Relaxed structures: CoAlGe

In CoAlGe, every Ge atom was replaced by Si, Y, Sn or Pb. Each began in the structure of CoAlGe, and the atoms and the lattice relaxed within its symmetry.

CoAlSi (Pnma), relaxed in PBEsol (VASP):
{"group": "Pnma", "cell": {"a": 7.576, "b": 3.839, "c": 5.451}, "sites": [["Al", "4c", 0.1112, 0.75, 0.2977], ["Co", "4c", 0.1163, 0.25, 0.0186], ["Si", "4c", 0.1501, 0.75, 0.7811]]}

CoAlY (Pnma), relaxed in PBEsol (VASP):
{"group": "Pnma", "cell": {"a": 7.12, "b": 4.447, "c": 6.591}, "sites": [["Al", "4c", 0.1874, 0.75, 0.1176], ["Co", "4c", 0.1463, 0.25, 0.9405], ["Y", "4c", 0.0325, 0.75, 0.689]]}

CoAlSn (Pnma), relaxed in PBEsol (VASP):
{"group": "Pnma", "cell": {"a": 8.07, "b": 4.125, "c": 5.856}, "sites": [["Al", "4c", 0.1488, 0.75, 0.2195], ["Co", "4c", 0.1147, 0.25, 0.989], ["Sn", "4c", 0.1121, 0.75, 0.7097]]}

CoAlPb (Pnma), relaxed in PBEsol (VASP):
{"group": "Pnma", "cell": {"a": 8.168, "b": 4.247, "c": 5.971}, "sites": [["Al", "4c", 0.159, 0.75, 0.1947], ["Co", "4c", 0.1131, 0.25, 0.9818], ["Pb", "4c", 0.1002, 0.75, 0.6907]]}

CoAlSn (Pnma), held on the lattice of CoAlGe, relaxed in r2SCAN (VASP):
{"group": "Pnma", "cell": {"a": 7.739, "b": 3.937, "c": 5.587}, "sites": [["Al", "4c", 0.1555, 0.75, 0.21], ["Co", "4c", 0.1144, 0.25, 0.9837], ["Sn", "4c", 0.1021, 0.75, 0.6921]]}

CoAlSn (Pnma), held on the lattice of CoAlGe, relaxed in PBEsol (VASP):
{"group": "Pnma", "cell": {"a": 7.736, "b": 3.924, "c": 5.584}, "sites": [["Al", "4c", 0.158, 0.75, 0.207], ["Co", "4c", 0.1137, 0.25, 0.9826], ["Sn", "4c", 0.0998, 0.75, 0.6887]]}
